Relaxed structures: BiFe2SbO6

Biaxial strain was applied to BiFe2SbO6 in the (100) plane. Positive strain is tensile. Indices refer to the conventional cell of the ordered crystal (Cm). The atoms and the rest of the lattice relaxed, so that the only stress is the imposed one.

BiFe2SbO6 (Cm), -2% biaxial strain in the (100) plane, spin-polarized, relaxed in PBE (VASP):
{"group": "Cm", "cell": {"a": 5.439, "b": 5.273, "c": 9.738, "beta": 94.15}, "sites": [["Bi", "2a", 0.0111, 0.5, 0.7934], ["Fe", "2a", 0.0547, 0, 0.5068], ["Fe", "2a", 0.0649, 0, 0.0065], ["O", "2a", 0.0892, 0, 0.6946], ["O", "2a", 0.1102, 0, 0.1954], ["O", "4b", 0.3114, 0.249, 0.9336], ["O", "4b", 0.3146, 0.242, 0.4333], ["Sb", "2a", 0.4635, 0, 0.2965]]}

BiFe2SbO6 (Cm), -1% biaxial strain in the (100) plane, spin-polarized, relaxed in PBE (VASP):
{"group": "Cm", "cell": {"a": 5.427, "b": 5.326, "c": 9.837, "beta": 94.7}, "sites": [["Bi", "2a", 0.0076, 0.5, 0.7951], ["Fe", "2a", 0.0544, 0, 0.5067], ["Fe", "2a", 0.0655, 0, 0.0067], ["O", "2a", 0.0908, 0, 0.6928], ["O", "2a", 0.1111, 0, 0.1938], ["O", "4b", 0.3121, 0.2483, 0.9335], ["O", "4b", 0.3149, 0.2409, 0.4332], ["Sb", "2a", 0.4624, 0, 0.2986]]}

BiFe2SbO6 (Cm), +1% biaxial strain in the (100) plane, spin-polarized, relaxed in PBE (VASP):
{"group": "Cm", "cell": {"a": 5.412, "b": 5.434, "c": 10.036, "beta": 95.89}, "sites": [["Bi", "2a", 0.0001, 0.5, 0.7988], ["Fe", "2a", 0.0544, 0, 0.506], ["Fe", "2a", 0.0665, 0, 0.0069], ["O", "2a", 0.094, 0, 0.6888], ["O", "2a", 0.1133, 0, 0.1905], ["O", "4b", 0.3134, 0.2466, 0.9337], ["O", "4b", 0.3154, 0.2386, 0.4331], ["Sb", "2a", 0.4598, 0, 0.3026]]}

BiFe2SbO6 (Cm), +2% biaxial strain in the (100) plane, spin-polarized, relaxed in PBE (VASP):
{"group": "Cm", "cell": {"a": 5.407, "b": 5.488, "c": 10.136, "beta": 96.53}, "sites": [["Bi", "2a", 0.4966, 0, 0.8007], ["Fe", "2a", 0.0544, 0, 0.5055], ["Fe", "2a", 0.0671, 0, 0.0068], ["O", "2a", 0.0957, 0, 0.6867], ["O", "2a", 0.1144, 0, 0.1888], ["O", "4b", 0.3141, 0.2457, 0.9339], ["O", "4b", 0.3155, 0.2375, 0.4332], ["Sb", "2a", 0.4582, 0, 0.3045]]}

BiFe2SbO6 (Cm), +2% biaxial strain in the (100) plane, other dimensions held, spin-polarized, relaxed in PBE (VASP):
{"group": "Cm", "cell": {"a": 5.419, "b": 5.488, "c": 10.135, "beta": 95.36}, "sites": [["Bi", "2a", 0.4975, 0, 0.8009], ["Fe", "2a", 0.0537, 0, 0.5058], ["Fe", "2a", 0.0651, 0, 0.0075], ["O", "2a", 0.0988, 0, 0.6866], ["O", "2a", 0.1177, 0, 0.189], ["O", "4b", 0.3121, 0.2466, 0.934], ["O", "4b", 0.3149, 0.2382, 0.4328], ["Sb", "2a", 0.4588, 0, 0.3038]]}
